Relaxed structures: Hf4ZrTa5Si6

Biaxial strain was applied to Hf4ZrTa5Si6 in the (0001) plane. Positive strain is tensile. The atoms and the rest of the lattice relaxed, so that the only stress is the imposed one.

Hf4ZrTa5Si6 (P3), +1.2% biaxial strain in the (0001) plane, relaxed in PBEsol (GPAW):
{"group": "P3", "cell": {"a": 7.767, "c": 5.292}, "sites": [["Hf", "1c", "2/3", "1/3", 0], ["Hf", "3d", 0.0905, 0.6668, 0.7506], ["Si", "3d", 0.3338, 0.281, 0.2602], ["Si", "3d", 0.334, 0.0628, 0.7366], ["Ta", "1a", 0, 0, 0.4998], ["Ta", "1c", "2/3", "1/3", 0.499], ["Ta", "3d", 0.0686, 0.4022, 0.2529], ["Zr", "1a", 0, 0, 0.0005]]}

Hf4ZrTa5Si6 (P3), +2.4% biaxial strain in the (0001) plane, relaxed in PBEsol (GPAW):
{"group": "P3", "cell": {"a": 7.859, "c": 5.268}, "sites": [["Hf", "1c", "2/3", "1/3", 0], ["Hf", "3d", 0.0907, 0.6668, 0.7507], ["Si", "3d", 0.3339, 0.2826, 0.2595], ["Si", "3d", 0.334, 0.0625, 0.7376], ["Ta", "1a", 0, 0, 0.4997], ["Ta", "1c", "2/3", "1/3", 0.4989], ["Ta", "3d", 0.0654, 0.3991, 0.2524], ["Zr", "1a", 0, 0, 0.0006]]}

Hf4ZrTa5Si6 (P3), +3.6% biaxial strain in the (0001) plane, relaxed in PBEsol (GPAW):
{"group": "P3", "cell": {"a": 7.951, "c": 5.245}, "sites": [["Hf", "1c", "2/3", "1/3", 0], ["Hf", "3d", 0.0912, 0.6667, 0.7508], ["Si", "3d", 0.3339, 0.2841, 0.259], ["Si", "3d", 0.3341, 0.0623, 0.7385], ["Ta", "1a", 0, 0, 0.4997], ["Ta", "1c", "2/3", "1/3", 0.4988], ["Ta", "3d", 0.0623, 0.3961, 0.252], ["Zr", "1a", 0, 0, 0.0006]]}

Hf4ZrTa5Si6 (P3), +3.6% biaxial strain in the (0001) plane, other dimensions held, relaxed in PBEsol (GPAW):
{"group": "P3", "cell": {"a": 7.951, "c": 5.32}, "sites": [["Hf", "1c", "2/3", "1/3", 0], ["Hf", "3d", 0.0898, 0.6668, 0.7501], ["Si", "3d", 0.3338, 0.2847, 0.2591], ["Si", "3d", 0.3341, 0.062, 0.7376], ["Ta", "1a", 0, 0, 0.4994], ["Ta", "1c", "2/3", "1/3", 0.4986], ["Ta", "3d", 0.0611, 0.3948, 0.2536], ["Zr", "1a", 0, 0, 0.0006]]}
